Relaxed structures: CdHg2Zn2Se5

Biaxial strain was applied to CdHg2Zn2Se5 in the (0001) plane. Positive strain is tensile. Indices refer to the conventional cell of the ordered crystal (R3m). The atoms and the rest of the lattice relaxed, so that the only stress is the imposed one.

CdHg2Zn2Se5 (R3m), relaxed in r2SCAN (our DFT code):
{"group": "R3m", "cell": {"a": 4.204, "c": 52.09}, "sites": [["Cd", "3a", 0, 0, 0.0003], ["Hg", "3a", 0, 0, 0.4048], ["Hg", "3a", 0, 0, 0.5972], ["Se", "3a", 0, 0, 0.051], ["Se", "3a", 0, 0, 0.2438], ["Se", "3a", 0, 0, 0.4556], ["Se", "3a", 0, 0, 0.6479], ["Se", "3a", 0, 0, 0.8498], ["Zn", "3a", 0, 0, 0.1969], ["Zn", "3a", 0, 0, 0.8027]]}

CdHg2Zn2Se5 (R3m), relaxed in r2SCAN+D4 (our DFT code):
{"group": "R3m", "cell": {"a": 4.186, "c": 51.928}, "sites": [["Cd", "3a", 0, 0, 0.0004], ["Hg", "3a", 0, 0, 0.4049], ["Hg", "3a", 0, 0, 0.5972], ["Se", "3a", 0, 0, 0.0509], ["Se", "3a", 0, 0, 0.2437], ["Se", "3a", 0, 0, 0.4557], ["Se", "3a", 0, 0, 0.6478], ["Se", "3a", 0, 0, 0.8498], ["Zn", "3a", 0, 0, 0.1969], ["Zn", "3a", 0, 0, 0.8027]]}

CdHg2Zn2Se5 (R3m), relaxed in MS-PBEl (VASP):
{"group": "R3m", "cell": {"a": 4.237, "c": 52.169}, "sites": [["Cd", "3a", 0, 0, 0.9997], ["Hg", "3a", 0, 0, 0.4028], ["Hg", "3a", 0, 0, 0.5957], ["Se", "3a", 0, 0, 0.1502], ["Se", "3a", 0, 0, 0.352], ["Se", "3a", 0, 0, 0.5448], ["Se", "3a", 0, 0, 0.7555], ["Se", "3a", 0, 0, 0.9488], ["Zn", "3a", 0, 0, 0.1978], ["Zn", "3a", 0, 0, 0.8027]]}

CdHg2Zn2Se5 (R3m), relaxed in HISS+SOC (our DFT code):
{"group": "R3m", "cell": {"a": 4.187, "c": 51.63}, "sites": [["Cd", "3a", 0, 0, 0.0002], ["Hg", "3a", 0, 0, 0.4042], ["Hg", "3a", 0, 0, 0.5972], ["Se", "3a", 0, 0, 0.0512], ["Se", "3a", 0, 0, 0.2447], ["Se", "3a", 0, 0, 0.455], ["Se", "3a", 0, 0, 0.6479], ["Se", "3a", 0, 0, 0.8499], ["Zn", "3a", 0, 0, 0.1973], ["Zn", "3a", 0, 0, 0.8024]]}

CdHg2Zn2Se5 (R3m), +1.2% biaxial strain in the (0001) plane, relaxed in r2SCAN (our DFT code):
{"group": "R3m", "cell": {"a": 4.254, "c": 51.605}, "sites": [["Cd", "3a", 0, 0, 0], ["Hg", "3a", 0, 0, 0.4043], ["Hg", "3a", 0, 0, 0.5968], ["Se", "3a", 0, 0, 0.0512], ["Se", "3a", 0, 0, 0.2442], ["Se", "3a", 0, 0, 0.4558], ["Se", "3a", 0, 0, 0.6482], ["Se", "3a", 0, 0, 0.8501], ["Zn", "3a", 0, 0, 0.1969], ["Zn", "3a", 0, 0, 0.8025]]}

CdHg2Zn2Se5 (R3m), +1.2% biaxial strain in the (0001) plane, relaxed in PBEsol (our DFT code):
{"group": "R3m", "cell": {"a": 4.228, "c": 51.14}, "sites": [["Cd", "3a", 0, 0, 0], ["Hg", "3a", 0, 0, 0.4041], ["Hg", "3a", 0, 0, 0.5968], ["Se", "3a", 0, 0, 0.0513], ["Se", "3a", 0, 0, 0.2444], ["Se", "3a", 0, 0, 0.4557], ["Se", "3a", 0, 0, 0.6483], ["Se", "3a", 0, 0, 0.8502], ["Zn", "3a", 0, 0, 0.1968], ["Zn", "3a", 0, 0, 0.8024]]}

CdHg2Zn2Se5 (R3m), +1.2% biaxial strain in the (0001) plane, relaxed in r2SCAN+D4 (our DFT code):
{"group": "R3m", "cell": {"a": 4.236, "c": 51.43}, "sites": [["Cd", "3a", 0, 0, 0], ["Hg", "3a", 0, 0, 0.4032], ["Hg", "3a", 0, 0, 0.5956], ["Se", "3a", 0, 0, 0.1499], ["Se", "3a", 0, 0, 0.3518], ["Se", "3a", 0, 0, 0.5442], ["Se", "3a", 0, 0, 0.7558], ["Se", "3a", 0, 0, 0.9488], ["Zn", "3a", 0, 0, 0.1975], ["Zn", "3a", 0, 0, 0.8032]]}

CdHg2Zn2Se5 (R3m), +1.2% biaxial strain in the (0001) plane, relaxed in MS-PBEl (VASP):
{"group": "R3m", "cell": {"a": 4.288, "c": 51.712}, "sites": [["Cd", "3a", 0, 0, 0], ["Hg", "3a", 0, 0, 0.4032], ["Hg", "3a", 0, 0, 0.5961], ["Se", "3a", 0, 0, 0.1498], ["Se", "3a", 0, 0, 0.3518], ["Se", "3a", 0, 0, 0.5445], ["Se", "3a", 0, 0, 0.7554], ["Se", "3a", 0, 0, 0.9485], ["Zn", "3a", 0, 0, 0.1977], ["Zn", "3a", 0, 0, 0.8031]]}

CdHg2Zn2Se5 (R3m), +1.2% biaxial strain in the (0001) plane, relaxed in HISS+SOC (our DFT code):
{"group": "R3m", "cell": {"a": 4.237, "c": 51.173}, "sites": [["Cd", "3a", 0, 0, 0.9999], ["Hg", "3a", 0, 0, 0.4037], ["Hg", "3a", 0, 0, 0.5969], ["Se", "3a", 0, 0, 0.0515], ["Se", "3a", 0, 0, 0.245], ["Se", "3a", 0, 0, 0.4552], ["Se", "3a", 0, 0, 0.6482], ["Se", "3a", 0, 0, 0.8502], ["Zn", "3a", 0, 0, 0.1972], ["Zn", "3a", 0, 0, 0.8022]]}

CdHg2Zn2Se5 (R3m), +2.4% biaxial strain in the (0001) plane, relaxed in r2SCAN (our DFT code):
{"group": "R3m", "cell": {"a": 4.305, "c": 51.13}, "sites": [["Cd", "3a", 0, 0, 0.0004], ["Hg", "3a", 0, 0, 0.4035], ["Hg", "3a", 0, 0, 0.5962], ["Se", "3a", 0, 0, 0.1496], ["Se", "3a", 0, 0, 0.3515], ["Se", "3a", 0, 0, 0.5441], ["Se", "3a", 0, 0, 0.7554], ["Se", "3a", 0, 0, 0.9486], ["Zn", "3a", 0, 0, 0.1977], ["Zn", "3a", 0, 0, 0.8032]]}

CdHg2Zn2Se5 (R3m), +2.4% biaxial strain in the (0001) plane, relaxed in PBEsol (our DFT code):
{"group": "R3m", "cell": {"a": 4.278, "c": 50.662}, "sites": [["Cd", "3a", 0, 0, 0.9996], ["Hg", "3a", 0, 0, 0.4036], ["Hg", "3a", 0, 0, 0.5965], ["Se", "3a", 0, 0, 0.0515], ["Se", "3a", 0, 0, 0.2448], ["Se", "3a", 0, 0, 0.4558], ["Se", "3a", 0, 0, 0.6486], ["Se", "3a", 0, 0, 0.8505], ["Zn", "3a", 0, 0, 0.1968], ["Zn", "3a", 0, 0, 0.8022]]}

CdHg2Zn2Se5 (R3m), +2.4% biaxial strain in the (0001) plane, relaxed in r2SCAN+D4 (our DFT code):
{"group": "R3m", "cell": {"a": 4.286, "c": 50.942}, "sites": [["Cd", "3a", 0, 0, 0.9997], ["Hg", "3a", 0, 0, 0.4038], ["Hg", "3a", 0, 0, 0.5965], ["Se", "3a", 0, 0, 0.0514], ["Se", "3a", 0, 0, 0.2446], ["Se", "3a", 0, 0, 0.456], ["Se", "3a", 0, 0, 0.6485], ["Se", "3a", 0, 0, 0.8504], ["Zn", "3a", 0, 0, 0.1967], ["Zn", "3a", 0, 0, 0.8023]]}

CdHg2Zn2Se5 (R3m), +2.4% biaxial strain in the (0001) plane, relaxed in MS-PBEl (VASP):
{"group": "R3m", "cell": {"a": 4.339, "c": 51.312}, "sites": [["Cd", "3a", 0, 0, 0.9997], ["Hg", "3a", 0, 0, 0.4035], ["Hg", "3a", 0, 0, 0.5965], ["Se", "3a", 0, 0, 0.0517], ["Se", "3a", 0, 0, 0.245], ["Se", "3a", 0, 0, 0.4556], ["Se", "3a", 0, 0, 0.6485], ["Se", "3a", 0, 0, 0.8504], ["Zn", "3a", 0, 0, 0.1969], ["Zn", "3a", 0, 0, 0.8023]]}

CdHg2Zn2Se5 (R3m), +2.4% biaxial strain in the (0001) plane, relaxed in HISS+SOC (our DFT code):
{"group": "R3m", "cell": {"a": 4.287, "c": 50.731}, "sites": [["Cd", "3a", 0, 0, 0.9996], ["Hg", "3a", 0, 0, 0.4033], ["Hg", "3a", 0, 0, 0.5966], ["Se", "3a", 0, 0, 0.0517], ["Se", "3a", 0, 0, 0.2454], ["Se", "3a", 0, 0, 0.4553], ["Se", "3a", 0, 0, 0.6485], ["Se", "3a", 0, 0, 0.8505], ["Zn", "3a", 0, 0, 0.1972], ["Zn", "3a", 0, 0, 0.802]]}

CdHg2Zn2Se5 (R3m), +3.6% biaxial strain in the (0001) plane, relaxed in r2SCAN (our DFT code):
{"group": "R3m", "cell": {"a": 4.355, "c": 50.667}, "sites": [["Cd", "3a", 0, 0, 0.0007], ["Hg", "3a", 0, 0, 0.4038], ["Hg", "3a", 0, 0, 0.5967], ["Se", "3a", 0, 0, 0.1493], ["Se", "3a", 0, 0, 0.3511], ["Se", "3a", 0, 0, 0.544], ["Se", "3a", 0, 0, 0.755], ["Se", "3a", 0, 0, 0.9484], ["Zn", "3a", 0, 0, 0.1978], ["Zn", "3a", 0, 0, 0.8032]]}

CdHg2Zn2Se5 (R3m), +3.6% biaxial strain in the (0001) plane, relaxed in PBEsol (our DFT code):
{"group": "R3m", "cell": {"a": 4.328, "c": 50.201}, "sites": [["Cd", "3a", 0, 0, 0.9993], ["Hg", "3a", 0, 0, 0.4031], ["Hg", "3a", 0, 0, 0.5962], ["Se", "3a", 0, 0, 0.0517], ["Se", "3a", 0, 0, 0.2452], ["Se", "3a", 0, 0, 0.456], ["Se", "3a", 0, 0, 0.649], ["Se", "3a", 0, 0, 0.8508], ["Zn", "3a", 0, 0, 0.1967], ["Zn", "3a", 0, 0, 0.802]]}

CdHg2Zn2Se5 (R3m), +3.6% biaxial strain in the (0001) plane, relaxed in r2SCAN+D4 (our DFT code):
{"group": "R3m", "cell": {"a": 4.336, "c": 50.465}, "sites": [["Cd", "3a", 0, 0, 0.9993], ["Hg", "3a", 0, 0, 0.4034], ["Hg", "3a", 0, 0, 0.5962], ["Se", "3a", 0, 0, 0.0517], ["Se", "3a", 0, 0, 0.245], ["Se", "3a", 0, 0, 0.4561], ["Se", "3a", 0, 0, 0.6489], ["Se", "3a", 0, 0, 0.8507], ["Zn", "3a", 0, 0, 0.1967], ["Zn", "3a", 0, 0, 0.8021]]}

CdHg2Zn2Se5 (R3m), +3.6% biaxial strain in the (0001) plane, relaxed in MS-PBEl (VASP):
{"group": "R3m", "cell": {"a": 4.389, "c": 50.927}, "sites": [["Cd", "3a", 0, 0, 0.9994], ["Hg", "3a", 0, 0, 0.4031], ["Hg", "3a", 0, 0, 0.5962], ["Se", "3a", 0, 0, 0.0518], ["Se", "3a", 0, 0, 0.2453], ["Se", "3a", 0, 0, 0.4557], ["Se", "3a", 0, 0, 0.6487], ["Se", "3a", 0, 0, 0.8507], ["Zn", "3a", 0, 0, 0.1969], ["Zn", "3a", 0, 0, 0.8023]]}

CdHg2Zn2Se5 (R3m), +3.6% biaxial strain in the (0001) plane, relaxed in HISS+SOC (our DFT code):
{"group": "R3m", "cell": {"a": 4.338, "c": 50.308}, "sites": [["Cd", "3a", 0, 0, 0.9993], ["Hg", "3a", 0, 0, 0.4028], ["Hg", "3a", 0, 0, 0.5963], ["Se", "3a", 0, 0, 0.0518], ["Se", "3a", 0, 0, 0.2458], ["Se", "3a", 0, 0, 0.4554], ["Se", "3a", 0, 0, 0.6488], ["Se", "3a", 0, 0, 0.8507], ["Zn", "3a", 0, 0, 0.1971], ["Zn", "3a", 0, 0, 0.8019]]}

CdHg2Zn2Se5 (R3m), +3.6% biaxial strain in the (0001) plane, other dimensions held, relaxed in r2SCAN (our DFT code):
{"group": "R3m", "cell": {"a": 4.355, "c": 52.09}, "sites": [["Cd", "3a", 0, 0, 0.0003], ["Hg", "3a", 0, 0, 0.4033], ["Hg", "3a", 0, 0, 0.5963], ["Se", "3a", 0, 0, 0.1498], ["Se", "3a", 0, 0, 0.3516], ["Se", "3a", 0, 0, 0.5444], ["Se", "3a", 0, 0, 0.7554], ["Se", "3a", 0, 0, 0.9487], ["Zn", "3a", 0, 0, 0.1974], ["Zn", "3a", 0, 0, 0.8028]]}

CdHg2Zn2Se5 (R3m), +3.6% biaxial strain in the (0001) plane, other dimensions held, relaxed in PBEsol (our DFT code):
{"group": "R3m", "cell": {"a": 4.328, "c": 51.632}, "sites": [["Cd", "3a", 0, 0, 0.9997], ["Hg", "3a", 0, 0, 0.4035], ["Hg", "3a", 0, 0, 0.5967], ["Se", "3a", 0, 0, 0.0513], ["Se", "3a", 0, 0, 0.2449], ["Se", "3a", 0, 0, 0.4555], ["Se", "3a", 0, 0, 0.6485], ["Se", "3a", 0, 0, 0.8503], ["Zn", "3a", 0, 0, 0.1972], ["Zn", "3a", 0, 0, 0.8024]]}

CdHg2Zn2Se5 (R3m), +3.6% biaxial strain in the (0001) plane, other dimensions held, relaxed in r2SCAN+D4 (our DFT code):
{"group": "R3m", "cell": {"a": 4.336, "c": 51.928}, "sites": [["Cd", "3a", 0, 0, 0.9997], ["Hg", "3a", 0, 0, 0.4038], ["Hg", "3a", 0, 0, 0.5967], ["Se", "3a", 0, 0, 0.0513], ["Se", "3a", 0, 0, 0.2446], ["Se", "3a", 0, 0, 0.4556], ["Se", "3a", 0, 0, 0.6484], ["Se", "3a", 0, 0, 0.8502], ["Zn", "3a", 0, 0, 0.1971], ["Zn", "3a", 0, 0, 0.8025]]}

CdHg2Zn2Se5 (R3m), +3.6% biaxial strain in the (0001) plane, other dimensions held, relaxed in MS-PBEl (VASP):
{"group": "R3m", "cell": {"a": 4.389, "c": 52.162}, "sites": [["Cd", "3a", 0, 0, 0.9998], ["Hg", "3a", 0, 0, 0.4034], ["Hg", "3a", 0, 0, 0.5968], ["Se", "3a", 0, 0, 0.0515], ["Se", "3a", 0, 0, 0.2452], ["Se", "3a", 0, 0, 0.4551], ["Se", "3a", 0, 0, 0.6485], ["Se", "3a", 0, 0, 0.8502], ["Zn", "3a", 0, 0, 0.1974], ["Zn", "3a", 0, 0, 0.8021]]}

CdHg2Zn2Se5 (R3m), +3.6% biaxial strain in the (0001) plane, other dimensions held, relaxed in HISS+SOC (our DFT code):
{"group": "R3m", "cell": {"a": 4.338, "c": 51.626}, "sites": [["Cd", "3a", 0, 0, 0.9996], ["Hg", "3a", 0, 0, 0.4032], ["Hg", "3a", 0, 0, 0.5968], ["Se", "3a", 0, 0, 0.0515], ["Se", "3a", 0, 0, 0.2455], ["Se", "3a", 0, 0, 0.4549], ["Se", "3a", 0, 0, 0.6484], ["Se", "3a", 0, 0, 0.8503], ["Zn", "3a", 0, 0, 0.1975], ["Zn", "3a", 0, 0, 0.8022]]}
